Relaxed structures: PbSn3Te4

In PbSn3Te4, one Sn atom in 12 (site 1 of 2) was replaced by Cu, In or Bi. All runs used one cell of 32 atoms, in which the atoms and the lattice relaxed.

PbSn3Te4 (Cmmm), relaxed in LDA (VASP):
{"group": "Cmmm", "cell": {"a": 8.902, "b": 12.564, "c": 4.441}, "sites": [["Pb", "2a", 0, 0, 0], ["Sn", "2b", 0, 0.5, 0], ["Sn", "4f", 0.25, 0.25, 0.5], ["Te", "4h", 0.2446, 0.5, 0.5], ["Te", "4i", 0, 0.2526, 0]]}

Cu substituting for Sn (site 1 of 2) in PbSn3Te4 (Cmmm), 1 in 12, relaxed in r2SCAN (our DFT code):
32
Lattice="-8.9756 -0.1141 0 -4.569 -6.5139 9.071 -4.4067 6.3998 9.071" pbc="T T T"
Te -6.718 -0.219 2.241
Te -2.427 -0.164 2.193
Pb -8.934 -0.087 4.425
Sn -4.508 -0.022 4.496
Te -9.003 3.067 4.517
Te -4.544 3.052 4.545
Sn -11.226 -3.305 6.803
Sn -6.768 -3.19 6.805
Te -11.346 -0.301 6.792
Te -6.767 -0.196 6.774
Sn -11.132 3.206 6.783
Sn -6.719 3.237 6.846
Pb -13.507 -6.614 9.064
Cu -7.954 -5.788 9.063
Te -9.081 -3.51 9.064
Te -4.61 -3.346 9.064
Sn -13.442 -0.162 9.064
Pb -8.995 -0.04 9.063
Te -4.524 3.048 9.064
Te -9.026 3.06 9.064
Sn -11.226 -3.305 11.324
Sn -6.768 -3.19 11.322
Te -11.346 -0.301 11.335
Sn -11.132 3.206 11.344
Sn -6.719 3.237 11.281
Te -6.767 -0.196 11.353
Sn -13.483 -0.136 13.631
Te -13.519 2.938 13.582
Te -9.003 3.067 13.61
Pb -8.934 -0.087 13.702
Te -15.693 -0.333 15.886
Te -11.402 -0.278 15.934

Cu substituting for Sn (site 1 of 2) in PbSn3Te4 (Cmmm), 1 in 12, relaxed in PBEsol (our DFT code):
32
Lattice="-8.8387 -0.034 0 -4.4434 -6.335 8.9563 -4.3953 6.301 8.9563" pbc="T T T"
Te -6.567 -0.088 2.187
Te -2.359 -0.085 2.187
Pb -8.782 -0.041 4.365
Sn -4.462 -0.021 4.453
Te -4.478 3.063 4.49
Sn -11.084 -3.221 6.702
Sn -6.699 -3.166 6.721
Te -11.137 -0.114 6.689
Te -6.632 -0.08 6.706
Sn -11.051 3.138 6.713
Sn -6.689 3.14 6.752
Cu -7.698 -5.513 8.949
Te -8.929 -3.31 8.949
Te -4.491 -3.201 8.949
Sn -13.233 -0.087 8.949
Pb -8.876 0.056 8.949
Te -4.457 3.053 8.949
Te -8.898 3.161 8.949
Pb -13.215 6.235 8.949
Sn -6.689 3.14 11.146
Sn -11.084 -3.221 11.195
Sn -6.699 -3.166 11.176
Te -11.137 -0.114 11.209
Te -6.632 -0.08 11.192
Sn -11.051 3.138 11.185
Te -13.323 -3.217 13.421
Sn -13.301 -0.055 13.444
Te -13.317 3.029 13.408
Te -8.88 3.118 13.433
Pb -8.782 -0.041 13.533
Te -15.406 -0.122 15.71
Te -11.197 -0.119 15.71

In substituting for Sn (site 1 of 2) in PbSn3Te4 (Cmmm), 1 in 12, relaxed in r2SCAN (our DFT code):
{"group": "Immm", "cell": {"a": 9.04, "b": 12.809, "c": 18.126}, "sites": [["In", "2b", 0, 0.5, 0.5], ["Pb", "2a", 0, 0, 0], ["Pb", "2c", 0, 0, 0.5], ["Pb", "4i", 0, 0, 0.2472], ["Sn", "2d", 0, 0.5, 0], ["Sn", "4j", 0, 0.5, 0.2498], ["Sn", "16o", 0.2487, 0.25, 0.3753], ["Te", "4g", 0, 0.2528, 0], ["Te", "4h", 0, 0.2528, 0.5], ["Te", "8l", 0, 0.2523, 0.25], ["Te", "8m", 0.2435, 0.5, 0.3751], ["Te", "8m", 0.2452, 0.5, 0.125]]}

In substituting for Sn (site 1 of 2) in PbSn3Te4 (Cmmm), 1 in 12, relaxed in PBEsol (our DFT code):
{"group": "Immm", "cell": {"a": 8.924, "b": 12.645, "c": 17.884}, "sites": [["In", "2b", 0, 0.5, 0.5], ["Pb", "2a", 0, 0, 0], ["Pb", "2c", 0, 0, 0.5], ["Pb", "4i", 0, 0, 0.2476], ["Sn", "2d", 0, 0.5, 0], ["Sn", "4j", 0, 0.5, 0.2499], ["Sn", "16o", 0.2488, 0.2501, 0.3753], ["Te", "4g", 0, 0.253, 0], ["Te", "4h", 0, 0.2528, 0.5], ["Te", "8l", 0, 0.2523, 0.2499], ["Te", "8m", 0.2436, 0.5, 0.3751], ["Te", "8m", 0.2449, 0.5, 0.125]]}

Bi substituting for Sn (site 1 of 2) in PbSn3Te4 (Cmmm), 1 in 12, relaxed in r2SCAN (our DFT code):
{"group": "Immm", "cell": {"a": 9.067, "b": 12.855, "c": 18.158}, "sites": [["Bi", "2b", 0, 0.5, 0.5], ["Pb", "2a", 0, 0, 0], ["Pb", "2c", 0, 0, 0.5], ["Pb", "4i", 0, 0, 0.2525], ["Sn", "2d", 0, 0.5, 0], ["Sn", "4j", 0, 0.5, 0.2492], ["Sn", "16o", 0.2485, 0.2504, 0.1253], ["Te", "4g", 0, 0.2529, 0], ["Te", "4h", 0, 0.251, 0.5], ["Te", "8l", 0, 0.2525, 0.2497], ["Te", "8m", 0.2445, 0.5, 0.1252], ["Te", "8m", 0.2447, 0.5, 0.3754]]}

Bi substituting for Sn (site 1 of 2) in PbSn3Te4 (Cmmm), 1 in 12, relaxed in PBEsol (our DFT code):
{"group": "Immm", "cell": {"a": 9.038, "b": 12.683, "c": 17.766}, "sites": [["Bi", "2b", 0, 0.5, 0.5], ["Pb", "2a", 0, 0, 0], ["Pb", "2c", 0, 0, 0.5], ["Pb", "4i", 0, 0, 0.2526], ["Sn", "2d", 0, 0.5, 0], ["Sn", "4j", 0, 0.5, 0.2494], ["Sn", "16o", 0.2487, 0.2504, 0.1254], ["Te", "4g", 0, 0.2529, 0], ["Te", "4h", 0, 0.2511, 0.5], ["Te", "8l", 0, 0.2526, 0.2498], ["Te", "8m", 0.2443, 0.5, 0.1251], ["Te", "8m", 0.2449, 0.5, 0.3752]]}

Bi substituting for Sn (site 1 of 2) in PbSn3Te4 (Cmmm), 1 in 12, relaxed in LDA (VASP):
{"group": "Immm", "cell": {"a": 8.933, "b": 12.601, "c": 17.73}, "sites": [["Bi", "2b", 0, 0.5, 0.5], ["Pb", "2a", 0, 0, 0], ["Pb", "2c", 0, 0, 0.5], ["Pb", "4i", 0, 0, 0.2523], ["Sn", "2d", 0, 0.5, 0], ["Sn", "4j", 0, 0.5, 0.2492], ["Sn", "16o", 0.2487, 0.2505, 0.1254], ["Te", "4g", 0, 0.2528, 0], ["Te", "4h", 0, 0.2507, 0.5], ["Te", "8l", 0, 0.2525, 0.2498], ["Te", "8m", 0.2443, 0.5, 0.125], ["Te", "8m", 0.2456, 0.5, 0.3748]]}
